Relaxed structures from a DFT study of Hf on Mg's site in MgAl2O4 (Fd-3m)

They can include metastable forms and reference structures, such as a clean host or a free molecule. Learned potentials proposed many of the starting structures, and made any amorphous part.

A periodic cell (Al24HfMg11O48, charge +2), relaxed in r2SCAN:
84
Lattice="-8.0847 -4.0424 4.0424 -4.0424 4.0424 8.0847 -4.0424 8.0847 -4.0424" pbc="T T T"
Al -4.048 5.993 -2.014
O -5.941 6.179 -1.92
O -9.998 3.931 -0.107
O -4.14 6.184 -0.125
O -5.942 7.979 -0.123
Al -2.084 2.026 -0.012
Al -8.016 4.034 -0.011
Al -6.053 6.066 -0.007
O -3.944 1.903 0.111
O -6.154 4.16 0.106
O -7.985 5.95 0.109
Mg -7.071 1.008 1.009
Hf -11.118 5.055 1.005
Mg -7.074 9.095 1.005
O -3.939 0.117 1.9
O -10.22 1.919 1.903
O -2.109 1.9 1.899
O -7.989 4.165 1.897
O -6.153 5.955 1.898
Al -2.081 -0.009 2.023
Al -4.049 2.026 2.021
Al -6.05 4.038 2.022
Al -8.017 6.072 2.025
O -8.191 -0.12 2.136
O -5.958 2.133 2.129
O -12.23 3.932 2.125
O -4.146 3.926 2.123
O -9.997 6.171 2.123
O -8.201 7.965 2.124
Mg -5.043 -0.994 3.01
Mg -9.078 3.025 3.044
Mg -5.042 7.063 3.029
O -8.191 -1.913 3.931
O -9.986 -0.121 3.932
O -4.15 2.129 3.929
O -5.949 3.938 3.926
O -8.205 6.163 3.918
O -9.999 7.965 3.921
Al -8.091 0.063 4.031
Al -6.057 2.03 4.032
Al -4.047 4.038 4.03
Al -8.086 8.072 4.036
Al -12.134 4.034 4.106
O -10.225 4.165 4.135
O -12.013 5.95 4.137
Al -10.097 6.073 4.107
O -6.18 0.091 4.156
O -7.967 1.922 4.156
O -6.175 8.168 4.152
O -7.967 10.002 4.156
Mg -7.072 5.049 5.05
Mg -11.117 9.094 5.05
Mg -11.113 1.009 5.051
O -7.966 0.09 5.942
O -6.18 1.921 5.942
O -7.971 8.168 5.948
O -12.017 4.16 5.969
O -3.922 4.157 5.97
O -10.225 5.954 5.971
Al -6.056 0.062 6.066
Al -8.09 2.029 6.065
Al -10.101 4.037 6.073
Al -12.13 6.066 6.07
Al -6.058 8.071 6.064
O -9.993 2.133 6.164
O -8.196 3.938 6.172
O -14.043 6.179 6.182
O -5.941 6.162 6.181
O -12.246 7.979 6.182
Mg -9.112 -0.994 7.08
Mg -5.067 3.019 7.055
Mg -9.093 7.063 7.081
O -8.192 2.128 7.972
O -9.998 3.926 7.977
O -12.248 6.183 7.983
Al -10.101 2.026 8.074
Al -8.092 4.036 8.076
Al -14.137 5.993 8.075
O -10.222 0.116 8.183
O -12.011 1.904 8.178
O -6.152 4.158 8.2
Al -10.099 -0.009 10.041
O -10.223 1.9 10.014
Al -12.134 2.027 10.037

A periodic cell (Al24HfMg11O48), relaxed in r2SCAN:
84
Lattice="-8.0847 -4.0424 4.0424 -4.0424 4.0424 8.0847 -4.0424 8.0847 -4.0424" pbc="T T T"
Al -4.029 6.092 -2.054
Al -2.018 4.016 -2.004
O -5.957 6.167 -1.922
O -9.865 3.84 -0.194
O -4.125 6.221 -0.161
O -5.956 7.984 -0.115
Al -2.088 2.005 0.022
Al -7.966 4.016 -0.044
Al -6.038 6.089 -0.027
O -3.979 1.903 0.12
O -6.118 4.171 0.1
O -7.946 5.948 0.118
Mg -7.069 0.983 1.046
Hf -10.781 5.067 0.996
Mg -7.066 9.128 0.977
O -4.004 0.086 1.935
O -10.184 1.849 1.894
O -2.217 1.909 1.932
O -7.955 4.191 1.883
O -6.119 5.972 1.895
Al -2.097 0 2.013
Al -4.087 2.015 2.035
O -12.369 3.999 2.044
Al -6.046 4.058 2.019
Al -7.97 6.122 2.041
O -5.98 2.159 2.13
O -4.165 3.945 2.124
O -8.146 8.025 2.138
O -8.175 -0.16 2.174
O -9.874 6.285 2.2
Mg -9.152 3.082 2.987
Mg -5.014 7.08 3.025
Mg -5.157 -1.062 3.087
O -10.022 -0.114 3.941
O -4.183 2.153 3.939
O -5.965 3.957 3.93
O -8.15 6.2 3.946
O -9.961 8.015 3.936
O -8.334 -1.976 4.024
Al -6.1 2.064 4.04
Al -4.052 4.042 4.035
Al -12.118 4.079 3.999
Al -8.057 8.107 4.047
Al -8.101 -0.001 4.068
O -8.017 1.94 4.148
O -11.983 5.977 4.112
Al -10.06 6.091 4.094
O -6.143 8.171 4.147
O -7.929 10.021 4.136
O -6.181 0.2 4.166
O -10.202 4.179 4.196
Mg -11.138 1.025 5.031
Mg -11.118 9.122 5.025
Mg -7.08 5.045 5.072
O -12.021 4.167 5.927
O -7.969 8.205 5.941
O -7.959 0.117 5.96
O -6.19 1.968 5.967
O -3.908 4.139 5.973
O -10.205 5.974 5.959
Al -12.104 6.058 6.039
Al -6.028 0.098 6.069
Al -8.11 2.041 6.053
Al -10.118 4.044 6.065
O -14 6.162 6.146
O -12.192 7.965 6.138
O -10.024 2.127 6.165
O -8.224 3.943 6.179
O -5.966 6.162 6.184
Mg -9.109 -1.029 7.027
Mg -5.064 3.064 7.105
Mg -9.075 7.083 7.061
O -8.223 2.123 7.953
O -10.032 3.925 7.962
O -12.178 6.145 7.958
Al -10.127 2.01 8.055
Al -8.134 4.028 8.094
Al -14.088 5.994 8.069
O -10.225 0.081 8.156
O -12.036 1.892 8.198
O -6.259 4.133 8.193
O -10.207 1.889 9.915
Al -10.065 -0.012 10.027
Al -12.125 1.991 10.131

A periodic cell (Al24HfMg11O48, atomic moments summing to 1.3 μB), relaxed in r2SCAN:
84
Lattice="-8.0847 -4.0424 4.0424 -4.0424 4.0424 8.0847 -4.0424 8.0847 -4.0424" pbc="T T T"
Al -2.022 4.039 -2.018
Al -4.037 6.067 -2.036
O -5.961 6.151 -1.907
O -9.986 3.821 -0.159
O -4.134 6.181 -0.116
O -5.938 7.984 -0.114
Al -2.08 2.014 -0.007
Al -8.047 4.044 -0.02
Al -6.03 6.071 -0.013
O -3.964 1.899 0.111
O -6.154 4.151 0.115
O -7.903 5.971 0.118
Mg -7.065 1.002 1.011
Hf -10.885 5.273 0.968
Mg -7.063 9.11 0.976
O -3.97 0.082 1.924
O -10.202 1.886 1.902
O -2.176 1.898 1.908
O -7.987 4.192 1.898
O -6.129 5.959 1.915
Al -2.043 -0.016 2.014
Al -4.065 2.002 2.026
Al -6.054 4.046 2.012
Al -7.985 6.117 2.04
O -8.188 -0.12 2.13
O -5.972 2.145 2.126
O -12.293 3.885 2.091
O -4.157 3.925 2.119
O -8.151 8.022 2.143
O -9.881 6.303 2.254
Mg -9.124 3.057 3.003
Mg -5.028 7.088 3.023
Mg -5.112 -1.065 3.078
O -8.313 -1.92 3.899
O -10.009 -0.106 3.93
O -4.168 2.14 3.929
O -5.96 3.945 3.919
Al -8.095 0.033 4.028
Al -6.078 2.054 4.033
Al -4.043 4.035 4.023
Al -12.117 4.056 4.014
O -8.154 6.203 3.959
O -9.971 8.025 3.963
O -7.997 1.939 4.146
Al -10.07 6.105 4.117
Al -8.065 8.103 4.057
O -7.958 9.987 4.142
O -6.173 0.181 4.161
O -10.203 4.183 4.156
O -11.988 5.972 4.152
O -6.152 8.185 4.15
Mg -11.123 1.008 5.049
Mg -7.075 5.041 5.059
Mg -11.133 9.115 5.056
O -7.95 0.106 5.941
O -3.93 4.146 5.942
O -12.005 4.157 5.939
O -6.18 1.964 5.961
O -10.206 5.966 5.973
O -7.967 8.2 5.958
Al -6.021 0.108 6.089
Al -8.097 2.036 6.054
Al -10.11 4.041 6.06
Al -12.122 6.059 6.059
O -14.015 6.152 6.142
O -10.002 2.127 6.159
O -8.21 3.936 6.173
O -5.974 6.179 6.155
O -12.23 7.977 6.168
Mg -9.085 -1.045 7.034
Mg -5.041 3.052 7.1
Mg -9.086 7.087 7.077
O -8.208 2.12 7.955
O -10.013 3.92 7.962
O -12.212 6.163 7.966
Al -10.112 2.005 8.059
Al -8.111 4.026 8.092
Al -14.13 6.019 8.071
O -10.215 0.083 8.158
O -12.025 1.896 8.169
O -6.216 4.141 8.189
O -10.224 1.89 9.934
Al -10.096 -0.024 10.055
Al -12.143 2.017 10.066

A periodic cell (Al24HfMg11O48, charge +1, atomic moments summing to 0.7 μB), relaxed in r2SCAN:
84
Lattice="-8.0847 -4.0424 4.0424 -4.0424 4.0424 8.0847 -4.0424 8.0847 -4.0424" pbc="T T T"
Al -4.035 6.014 -2.027
O -5.95 6.163 -1.913
O -10.042 3.846 -0.065
O -4.146 6.165 -0.114
O -5.925 7.981 -0.139
Al -2.095 2.035 -0.021
Al -8.069 4.033 0.01
Al -6.047 6.057 -0.01
O -3.957 1.897 0.109
O -6.172 4.146 0.115
O -7.958 5.957 0.118
Mg -7.065 1.006 0.998
Hf -11.113 5.294 1.009
Mg -7.053 9.092 0.992
O -3.936 0.092 1.906
O -10.208 1.875 1.915
O -2.143 1.898 1.895
O -7.983 4.17 1.914
O -6.145 5.954 1.906
Al -2.035 -0.018 2.007
Al -4.053 2.005 2.024
Al -6.053 4.035 2.019
Al -8.007 6.086 2.036
O -8.197 -0.105 2.111
O -5.96 2.123 2.133
O -12.186 3.846 2.08
O -4.15 3.914 2.125
O -8.174 7.988 2.131
O -9.927 6.248 2.198
Mg -5.057 -1.029 3.026
Mg -9.102 3.028 3.02
Mg -5.037 7.073 3.023
O -8.26 -1.846 3.86
O -10.012 -0.105 3.925
O -4.157 2.118 3.933
O -5.949 3.931 3.925
O -8.181 6.178 3.94
O -9.991 7.988 3.948
Al -8.113 0.078 4.009
Al -6.06 2.029 4.033
Al -4.04 4.028 4.03
Al -8.076 8.077 4.048
O -7.973 1.931 4.15
Al -12.114 4.03 4.055
O -10.21 4.171 4.139
Al -10.086 6.086 4.116
O -6.167 8.171 4.146
O -7.977 9.961 4.146
O -6.189 0.091 4.164
O -12.003 5.955 4.164
Mg -7.073 5.038 5.049
Mg -11.125 1.006 5.058
Mg -11.131 9.091 5.069
O -7.959 0.091 5.934
O -6.176 1.931 5.947
O -12.008 4.146 5.951
O -3.936 4.16 5.959
O -10.217 5.954 5.978
O -7.975 8.171 5.957
Al -6.033 0.081 6.089
Al -8.089 2.029 6.064
Al -10.104 4.035 6.069
Al -12.133 6.056 6.074
Al -6.066 8.073 6.054
O -9.989 2.122 6.161
O -8.198 3.932 6.173
O -14.036 6.163 6.173
O -5.964 6.171 6.16
O -12.259 7.981 6.2
Mg -9.096 -1.029 7.065
Mg -5.044 3.022 7.079
Mg -9.1 7.073 7.085
O -8.19 2.118 7.967
O -9.999 3.914 7.972
O -12.236 6.168 7.976
Al -10.099 2.005 8.069
Al -8.094 4.028 8.082
Al -14.15 6.014 8.087
O -10.216 0.092 8.186
O -12.014 1.897 8.164
O -6.165 4.161 8.187
O -10.227 1.898 9.98
Al -12.144 2.035 10.026
Al -10.115 -0.019 10.085

A periodic cell (Al52HfMg25O104, charge +2), relaxed in r2SCAN:
182
Lattice="12.1271 4.0424 0 4.0424 0 12.1271 0 -12.1271 4.0424" pbc="T T T"
Mg 9.096 1.007 1.008
O 1.903 -2.113 1.902
O 10.003 -2.14 1.916
O 4.135 0.117 1.902
O 12.24 0.094 1.907
Al 2.029 -4.058 2.026
Al 8.088 -2.025 2.024
Al 6.084 -0.01 2.028
Al 12.118 1.95 2.03
O 3.929 -4.15 2.131
O 6.172 -1.91 2.129
O 7.984 -0.111 2.132
O 10.228 2.144 2.123
Mg 7.061 -5.048 3.027
Mg 11.107 -1.011 3.033
Mg 3.056 -1.035 3.055
O 6.165 -8.2 3.933
O 3.928 -5.956 3.933
O 12.021 -5.957 3.936
O 10.227 -4.164 3.94
O 2.13 -4.145 3.928
O 7.978 -1.91 3.932
O 6.173 -0.107 3.928
O 12.025 2.143 3.92
Al 8.069 -8.089 4.035
Al 10.035 -6.053 4.034
Al 2.029 -6.048 4.038
Al 4.049 -4.044 4.047
Al 12.118 -3.973 4.034
Al 6.07 -2.025 4.046
Al 8.089 0 4.041
Al 10.102 2.017 4.048
O 1.902 0.119 4.133
O 10.004 0.118 4.149
O 8.203 1.916 4.146
O 4.133 -10.225 4.16
O 1.903 -7.994 4.162
O 10.016 -7.965 4.161
O 8.178 -6.174 4.155
O 5.955 -3.934 4.156
O 4.162 -2.138 4.159
O 12.24 -2.117 4.157
Hf 1.009 -11.116 5.053
Mg 5.054 -7.069 5.053
Mg 9.09 -3.029 5.054
Mg 5.057 1.008 5.053
Mg 13.138 1.01 5.058
O 10.014 -6.18 5.947
O 12.243 -3.951 5.947
O 8.2 0.116 5.947
O 10.001 1.919 5.949
O 5.969 -10.22 5.95
O 8.179 -7.971 5.95
O 1.908 -6.158 5.953
O 4.152 -3.932 5.956
O 5.957 -2.131 5.955
Al 4.113 -10.098 6.073
Al 10.036 -8.093 6.073
Al 2.029 -8.014 6.074
Al 8.066 -6.054 6.073
Al 6.062 -4.04 6.066
Al 4.048 -2.027 6.065
Al 12.117 -2.003 6.074
Al 2.025 -0.008 6.079
Al 10.106 0.004 6.064
O 2.127 -10 6.169
O 3.92 -8.207 6.166
O 12.021 -8.19 6.17
O 6.168 -5.953 6.176
O 7.979 -4.154 6.177
O 2.131 -1.906 6.171
O 10.216 -1.913 6.172
O 3.927 -0.109 6.166
O 12.015 -0.105 6.174
Mg 7.074 -9.095 7.083
Mg 3.035 -5.04 7.079
Mg 11.088 -5.025 7.103
Mg 7.083 -1.01 7.057
O 3.92 -10.004 7.962
O 2.122 -8.207 7.963
O 10.227 -8.187 7.963
O 7.977 -5.955 7.974
O 6.172 -4.153 7.977
O 3.932 -1.907 7.977
O 12.014 -1.915 7.973
O 10.213 -0.109 7.973
Al 4.046 -8.079 8.088
Al 6.06 -6.063 8.085
Al 8.075 -4.037 8.091
Al 10.099 -2.012 8.089
Al 4.038 -0.008 8.07
Al 12.125 0.002 8.087
Al 14.143 2.014 8.084
Al 2.029 -10.096 8.155
Al 12.117 -8.093 8.155
O 5.946 -7.979 8.188
O 4.144 -6.179 8.189
O 12.243 -6.181 8.177
O 9.982 -3.918 8.209
O 8.185 -2.121 8.202
O 5.953 0.113 8.177
O 14.036 0.109 8.193
O 12.235 1.911 8.195
Mg 9.092 -7.072 9.101
Mg 5.052 -3.034 9.091
Mg 13.136 -3.026 9.098
Mg 9.099 1.012 9.092
O 4.146 -7.982 9.987
O 12.238 -7.972 10.012
O 5.947 -6.18 9.991
O 14.034 -6.177 10.011
O 8.185 -3.925 10.005
O 9.989 -2.122 10.006
Al 6.074 -0.009 10.035
O 4.161 0.117 10.015
O 12.235 0.107 9.996
O 14.031 1.902 9.99
Al 8.088 -10.103 10.102
Al 6.063 -8.086 10.101
Al 4.039 -6.067 10.102
Al 12.117 -6.054 10.123
Al 10.101 -4.036 10.114
Al 8.089 -2.025 10.102
Al 14.145 -0.007 10.102
Al 12.125 2.016 10.1
O 6.175 -9.995 10.207
O 7.974 -8.195 10.213
O 10.217 -5.951 10.212
O 3.934 -4.151 10.217
O 12.019 -4.152 10.213
O 6.165 -1.898 10.228
O 14.258 -1.914 10.217
O 7.963 -0.101 10.229
O 10.214 2.131 10.219
Mg 3.031 -9.086 11.116
Mg 11.111 -9.099 11.13
Mg 7.074 -5.07 11.108
Mg 11.133 -1.019 11.116
Mg 15.136 3.007 11.093
O 7.973 -9.997 12.018
O 6.17 -8.2 12.017
O 14.262 -8.194 12.025
O 3.932 -5.963 12.015
O 12.016 -5.951 12.021
O 10.216 -4.15 12.018
O 7.962 -1.899 12.026
O 6.168 -0.107 12.022
O 14.262 -0.11 12.02
O 12.024 2.136 12.017
Al 6.073 -10.099 12.107
Al 8.088 -8.081 12.12
Al 10.103 -6.062 12.128
Al 4.035 -4.063 12.117
Al 12.126 -4.042 12.131
Al 6.073 -2.093 12.116
Al 14.149 -2.026 12.127
Al 8.156 -0.011 12.118
Al 10.121 2.026 12.118
O 4.155 -10.219 12.222
O 9.997 -7.972 12.235
O 8.194 -6.172 12.234
O 5.951 -3.951 12.239
O 14.042 -3.939 12.245
O 4.16 -2.115 12.245
O 12.243 -2.136 12.244
O 10.014 0.111 12.239
Mg 5.055 -7.075 13.134
Mg 13.131 -7.075 13.136
Mg 9.098 -3.036 13.139
O 8.2 -7.968 14.028
O 9.996 -6.172 14.038
O 12.242 -3.938 14.045
O 5.946 -10.224 14.056
Al 4.033 -10.097 14.078
Al 10.107 -8.081 14.141
Al 8.09 -6.062 14.143
Al 14.143 -4.039 14.144
O 3.94 -8.207 14.271
O 12.019 -8.194 14.263
O 6.173 -5.961 14.263
O 14.27 -5.962 14.27
Mg 7.098 -9.072 15.135

A periodic cell (Al52HfMg25O104, atomic moments summing to 1.3 μB), relaxed in r2SCAN:
182
Lattice="12.1271 4.0424 0 4.0424 0 12.1271 0 -12.1271 4.0424" pbc="T T T"
Mg 9.087 1.003 1.009
O 1.91 -2.156 1.902
O 9.989 -2.128 1.91
O 4.137 0.141 1.906
O 12.23 0.103 1.908
Al 2.018 -4.045 2.019
Al 8.079 -2.02 2.021
Al 6.073 -0.005 2.025
Al 12.117 2.013 2.011
O 3.931 -4.155 2.128
O 6.165 -1.908 2.132
O 7.976 -0.115 2.136
O 10.191 2.111 2.138
Mg 7.057 -5.045 3.021
Mg 3.005 -0.999 3.016
Mg 11.103 -1.003 3.029
O 6.18 -8.197 3.933
O 11.902 -5.954 3.89
O 3.933 -5.935 3.936
O 2.128 -4.14 3.931
O 10.203 -4.134 3.922
O 7.968 -1.909 3.932
O 6.17 -0.108 3.932
O 12.017 2.133 3.933
Al 8.077 -8.086 4.035
Al 10.048 -6.057 4.026
Al 2.019 -6.03 4.041
Al 4.041 -4.03 4.035
Al 12.121 -4.006 4.028
Al 6.057 -2.016 4.041
Al 8.084 0.001 4.046
Al 10.106 2.023 4.042
O 9.969 -7.974 4.137
O 8.166 -6.168 4.143
O 5.949 -3.924 4.149
O 4.142 -2.119 4.143
O 4.224 -10.205 4.164
O 1.922 -7.899 4.165
O 12.225 -2.109 4.16
O 1.918 0.133 4.166
O 9.992 0.11 4.158
O 8.195 1.911 4.162
Hf 1.233 -10.892 5.014
Mg 5.07 -7.054 5.035
Mg 9.089 -3.025 5.052
Mg 5.065 1.003 5.07
Mg 13.13 1.014 5.054
O 8.183 -7.972 5.947
O 9.965 -6.17 5.943
O 4.152 -3.923 5.949
O 12.264 -3.941 5.948
O 5.948 -2.126 5.948
O 5.998 -10.218 5.971
O 1.908 -6.125 5.971
O 8.193 0.108 5.955
O 9.997 1.911 5.956
Al 4.14 -10.06 6.094
O 11.96 -8.245 6.146
Al 10.091 -8.09 6.053
Al 2.064 -7.983 6.095
Al 8.075 -6.061 6.063
Al 6.063 -4.035 6.061
Al 4.035 -2.018 6.056
Al 12.12 -2.007 6.065
Al 10.103 0.003 6.066
Al 14.139 4.036 6.071
O 3.974 -8.149 6.197
O 6.173 -5.943 6.175
O 7.972 -4.146 6.17
O 2.125 -1.913 6.172
O 10.216 -1.913 6.172
O 3.924 -0.112 6.171
O 12.012 -0.103 6.176
O 2.241 -9.88 6.309
Mg 7.093 -9.082 7.095
Mg 11.124 -5.076 7.055
Mg 3.047 -5.029 7.09
Mg 7.081 -1.023 7.067
O 3.976 -9.964 8.014
O 10.209 -8.191 7.976
O 2.158 -8.147 8.015
O 7.975 -5.95 7.974
O 6.178 -4.145 7.971
O 3.926 -1.916 7.971
O 12.016 -1.91 7.972
O 10.213 -0.112 7.975
Al 4.067 -8.056 8.111
Al 12.125 -8.08 8.07
Al 6.071 -6.049 8.091
Al 8.093 -4.044 8.077
Al 10.109 -2.026 8.081
Al 4.034 -0.008 8.075
Al 12.123 0.003 8.084
Al 14.144 2.02 8.085
Al 2.053 -10.069 8.174
O 5.971 -7.957 8.207
O 4.165 -6.152 8.207
O 12.254 -6.161 8.209
O 10.006 -3.941 8.185
O 8.205 -2.136 8.189
O 5.946 0.095 8.169
O 14.035 0.114 8.199
O 12.234 1.912 8.191
Mg 9.092 -7.073 9.096
Mg 5.046 -3.04 9.087
Mg 13.126 -3.015 9.112
Mg 9.097 1.015 9.092
O 4.164 -7.958 10.012
O 12.233 -7.972 9.996
O 5.96 -6.162 10.003
O 14.039 -6.166 10.031
O 8.203 -3.939 9.988
O 10.002 -2.137 9.989
O 4.148 0.106 9.989
O 12.235 0.109 9.992
O 14.037 1.913 9.996
Al 8.09 -10.103 10.109
Al 6.074 -8.073 10.114
Al 4.046 -6.053 10.115
Al 12.116 -6.066 10.115
Al 10.107 -4.048 10.1
Al 8.092 -2.032 10.098
Al 6.067 -0.021 10.061
Al 14.145 0.004 10.108
Al 12.128 2.024 10.098
O 6.179 -9.99 10.215
O 7.979 -8.192 10.223
O 10.21 -5.957 10.219
O 3.928 -4.15 10.217
O 12.015 -4.154 10.22
O 6.189 -1.936 10.186
O 14.257 -1.905 10.22
O 7.979 -0.111 10.211
O 10.224 2.124 10.211
Mg 3.035 -9.072 11.124
Mg 11.111 -9.092 11.117
Mg 7.09 -5.058 11.116
Mg 11.119 -1.015 11.11
Mg 15.154 3.031 11.123
O 7.975 -10.001 12.013
O 6.171 -8.194 12.016
O 14.251 -8.2 12.017
O 3.927 -5.954 12.022
O 12.005 -5.954 12.02
O 10.209 -4.157 12.016
O 7.991 -1.923 12.007
O 6.171 -0.224 11.973
O 14.25 -0.112 12.017
O 12.022 2.127 12.01
Al 6.062 -10.109 12.11
Al 8.078 -8.093 12.142
Al 10.097 -6.069 12.132
Al 4.032 -4.049 12.128
Al 12.118 -4.041 12.127
Al 6.066 -2.076 12.111
Al 14.141 -2.017 12.127
Al 8.116 -0.005 12.113
Al 10.134 2.017 12.121
O 4.14 -10.224 12.215
O 9.987 -7.98 12.244
O 8.19 -6.182 12.247
O 5.952 -3.955 12.229
O 14.03 -3.923 12.236
O 4.147 -2.154 12.225
O 12.23 -2.13 12.236
O 10.013 0.098 12.246
Mg 5.06 -7.069 13.137
Mg 13.124 -7.08 13.129
Mg 9.097 -3.037 13.14
O 5.942 -10.229 13.985
O 9.985 -6.182 14.043
O 12.224 -3.926 14.035
Al 4.021 -10.102 14.105
O 8.174 -7.993 14.058
Al 14.136 -4.035 14.142
Al 10.092 -8.095 14.153
Al 8.076 -6.074 14.157
O 14.232 -5.938 14.228
O 3.932 -8.19 14.253
O 12.009 -8.196 14.252
O 6.168 -5.944 14.259
Mg 7.022 -9.145 15.208

A periodic cell (Al52HfMg25O104, charge +1, atomic moments summing to 0.7 μB), relaxed in r2SCAN:
182
Lattice="12.1271 4.0424 0 4.0424 0 12.1271 0 -12.1271 4.0424" pbc="T T T"
Mg 9.096 1.006 1.008
O 1.92 -2.164 1.917
O 9.985 -2.123 1.905
O 4.138 0.134 1.923
O 12.239 0.084 1.909
Al 2.028 -4.061 2.024
Al 8.074 -2.015 2.016
Al 6.071 -0.003 2.027
Al 12.134 1.969 2.015
O 3.937 -4.164 2.135
O 6.162 -1.906 2.131
O 7.974 -0.107 2.13
O 10.22 2.131 2.124
Mg 7.057 -5.043 3.02
Mg 3.035 -1.028 3.036
Mg 11.1 -1.006 3.026
O 6.174 -8.201 3.932
O 3.931 -5.962 3.938
O 11.945 -5.878 3.859
O 2.134 -4.156 3.936
O 10.194 -4.125 3.918
O 7.969 -1.904 3.927
O 6.172 -0.104 3.932
O 12.025 2.131 3.929
Al 8.077 -8.09 4.035
Al 2.03 -6.051 4.04
Al 10.025 -6.033 4.014
Al 4.046 -4.044 4.046
Al 12.093 -3.954 4.01
Al 6.062 -2.018 4.045
Al 8.085 0.005 4.041
Al 10.113 2.021 4.037
O 10.009 -7.953 4.138
O 8.168 -6.17 4.145
O 1.922 0.131 4.141
O 4.159 -10.211 4.172
O 1.894 -7.997 4.171
O 5.953 -3.931 4.156
O 4.154 -2.134 4.156
O 12.237 -2.107 4.156
O 9.996 0.114 4.151
O 8.205 1.919 4.15
Mg 5.072 -7.064 5.049
Hf 1.01 -10.871 5.052
Mg 9.077 -3.016 5.057
Mg 5.062 1.01 5.062
Mg 13.14 1.007 5.055
O 8.198 -7.973 5.943
O 9.992 -6.168 5.932
O 12.248 -3.953 5.94
O 10.002 1.918 5.947
O 5.979 -10.212 5.96
Al 10.095 -8.091 6.046
O 1.908 -6.149 5.957
O 4.156 -3.931 5.956
O 5.955 -2.127 5.954
O 8.196 0.114 5.95
Al 4.121 -10.075 6.09
O 12.071 -8.272 6.121
Al 2.051 -7.997 6.099
Al 8.076 -6.059 6.069
Al 6.066 -4.038 6.066
Al 4.045 -2.023 6.065
Al 12.116 -2.003 6.073
Al 2.024 -0.006 6.072
Al 10.104 0.007 6.063
Al 8.092 2.024 6.061
O 2.2 -9.921 6.246
O 3.951 -8.168 6.186
O 6.178 -5.949 6.178
O 7.977 -4.149 6.176
O 2.132 -1.91 6.17
O 10.215 -1.911 6.171
O 3.931 -0.111 6.17
O 12.013 -0.104 6.175
Mg 7.09 -9.085 7.081
Mg 11.104 -5.056 7.084
Mg 3.041 -5.037 7.085
Mg 7.074 -1.006 7.071
O 10.244 -8.18 7.944
O 3.951 -9.975 7.995
O 2.142 -8.168 7.996
O 7.983 -5.952 7.975
O 6.177 -4.149 7.976
O 3.931 -1.91 7.978
O 12.012 -1.912 7.971
O 10.21 -0.107 7.974
Al 4.063 -8.064 8.102
Al 12.142 -8.092 8.097
Al 6.071 -6.056 8.09
Al 8.083 -4.036 8.087
Al 10.099 -2.015 8.088
Al 4.037 -0.006 8.075
Al 12.123 0.005 8.086
Al 14.145 2.019 8.084
Al 2.045 -10.076 8.164
O 5.966 -7.967 8.197
O 4.16 -6.164 8.196
O 12.253 -6.169 8.2
O 9.992 -3.925 8.196
O 8.19 -2.12 8.2
O 5.946 0.11 8.194
O 14.034 0.111 8.193
O 12.236 1.913 8.194
Mg 9.104 -7.08 9.087
Mg 5.054 -3.034 9.094
Mg 13.125 -3.017 9.108
Mg 9.089 1.006 9.102
O 4.161 -7.967 9.999
O 12.243 -7.976 9.995
O 5.958 -6.172 9.997
O 14.039 -6.171 10.021
O 8.191 -3.927 9.997
O 9.988 -2.122 9.998
O 4.139 0.131 10.006
O 12.233 0.108 9.993
O 14.035 1.909 9.993
Al 6.074 -8.08 10.107
Al 4.045 -6.057 10.105
Al 12.116 -6.062 10.116
Al 10.099 -4.039 10.107
Al 8.08 -2.019 10.111
Al 6.048 -0.005 10.092
Al 14.146 0 10.103
Al 12.127 2.018 10.101
O 6.182 -9.993 10.213
O 7.984 -8.195 10.214
O 10.211 -5.955 10.212
O 3.932 -4.154 10.211
O 12.01 -4.152 10.214
O 6.167 -1.908 10.219
O 14.257 -1.908 10.213
O 7.946 -0.093 10.244
O 10.215 2.126 10.217
Mg 3.03 -9.072 11.115
Mg 11.117 -9.096 11.118
Mg 7.085 -5.062 11.112
Mg 11.112 -1.006 11.117
Mg 15.157 3.012 11.112
O 7.978 -10 12.017
O 6.178 -8.198 12.015
O 14.258 -8.196 12.02
O 3.925 -5.957 12.011
O 12.009 -5.951 12.016
O 10.207 -4.154 12.015
O 7.972 -1.909 12.023
O 14.254 -0.112 12.014
O 12.025 2.131 12.014
Al 6.073 -10.106 12.114
Al 8.09 -8.088 12.126
Al 10.1 -6.066 12.126
Al 4.038 -4.059 12.119
Al 12.114 -4.037 12.122
Al 6.06 -2.073 12.131
Al 14.138 -2.015 12.119
O 6.12 -0.187 12.069
Al 8.097 -0.005 12.143
Al 10.118 2.019 12.121
O 4.148 -10.213 12.21
O 9.998 -7.977 12.237
O 8.194 -6.18 12.24
O 5.956 -3.96 12.237
O 14.026 -3.923 12.229
O 4.149 -2.163 12.231
O 12.227 -2.127 12.233
O 9.995 0.111 12.246
Mg 5.062 -7.063 13.12
Mg 13.125 -7.077 13.127
Mg 9.092 -3.037 13.14
O 5.934 -10.212 14.03
O 8.197 -7.981 14.039
O 9.995 -6.18 14.038
O 12.222 -3.925 14.031
Al 4.016 -10.075 14.067
Al 10.107 -8.089 14.145
Al 8.09 -6.071 14.149
Al 14.125 -4.021 14.128
O 3.918 -8.167 14.237
O 14.237 -5.933 14.236
O 12.018 -8.197 14.258
O 6.176 -5.968 14.267
Mg 7.08 -9.102 15.153
